Computed properties of Li4H16AsP3C4O12 (P1)

This crystal was derived from LiH4PCO3 (P21/c) by replacing 25% of the P by As in an ordered pattern. The last HSE06+D3 run on this cell left a force of 0.20 eV/Å, so it isn't at rest in the electronic state that this run found.

How was it computed?
VASP relaxed the cell in HSE06+D3, with PBE PAW potentials (H, Li_sv, C, O, P, As), a 520 eV cutoff, Gaussian smearing of 0.02 eV, 25% exact exchange screened at 0.2 1/Å, and energies, forces and stresses corrected to twice the k-points along each axis by r2SCAN's change. A copy was also relaxed with r2SCAN+D3(BJ) (our DFT code).

Computing times, on virtual CPUs of a shared AMD EPYC server
Method | k-points | One run
HSE06+D3 (VASP) | 2×4×2 | not given
r2SCAN+D3(BJ) (our DFT code) | 2×5×2 | 96 s on 1 CPU
r2SCAN+rVV10 (our DFT code) | 2×5×2 | 70 s on 1 CPU
SCAN+rVV10 (VASP) | 2×5×2 | not given
M06 (VASP) | 1×3×1 | not given
One run is the wall time to compute the 40-atom cell from scratch, at fixed geometry with those k-points, plus any analysis of its bands, orbitals and charges, which differs between methods. Semilocal runs correct the energies, forces and stresses of HSE06+D3 (VASP) for a coarse k-mesh, and a single run's time leaves them out.

The formation energy's elemental references include diamond-cubic C and orthorhombic P. HSE06+D3 (VASP): In tests on layered crystals, this functional mostly had a layer's own lattice within 1%, but put the layers 2 to 3% too far apart. The HSE06+D3 k-mesh is coarse, which can put its gap about 0.1 eV off.

Where are the atoms?
The crystal is triclinic (P1). Its primitive cell in extended XYZ format, in Å:
40
Lattice="-0.0189 9.2986 -0.019 4.5662 -0.0095 0.0048 -0.0073 -1.1098 -9.2521" pbc="T T T"
H 3.002 1.469 -8.856
H 0.773 6.156 -4.97
H 1.475 6.724 -0.312
H 3.735 2.078 -4.298
H 0.181 0.491 -1.986
H 2.364 8.104 -2.765
H 4.486 7.519 -7.306
H 2.18 0.133 -6.534
H 1.817 1.188 -2.193
H 3.996 7.446 -2.51
H 2.837 6.9 -7.075
H 0.527 0.75 -6.767
H 1.382 0.301 -0.686
H 3.593 8.304 -4.026
H 3.272 7.785 -8.561
H 0.969 -0.102 -5.264
Li 0.431 4.22 -3.365
Li 2.706 4.604 -1.292
Li 4.086 4.008 -5.927
Li 1.81 3.673 -7.943
C 1.027 0.952 -1.481
C 3.218 7.634 -3.252
C 3.624 7.081 -7.808
C 1.32 0.582 -6.037
O 3.879 0.995 -8.709
O 1.705 6.477 -5.121
O 0.542 7.047 -0.467
O 2.805 1.747 -4.153
O 1.725 3.392 -0.011
O 3.932 5.423 -4.584
O 2.861 4.914 -9.192
O 0.575 2.786 -4.696
O 4.208 3.56 -1.789
O 2.003 5.23 -2.958
O 0.215 4.656 -7.578
O 2.503 3.016 -6.3
As 0.426 2.581 -0.711
P 2.707 6.086 -3.97
P 4.096 5.542 -8.565
P 1.806 2.134 -5.308

What does the calculation predict?
Property | Method and value
Band gap (eV) | HSE06+D3 gives 7.14, r2SCAN+D3(BJ) gives 5.96
Formation energy (eV/atom) | r2SCAN+D3(BJ) gives −1.272
Volume per atom (Å³) | HSE06+D3 gives 9.82, r2SCAN+D3(BJ) gives 9.83
Harmonic-mean electron mass (m_e) | r2SCAN+D3(BJ) gives 0.655

In HSE06+D3 the gap is indirect; the valence edge is mainly O p.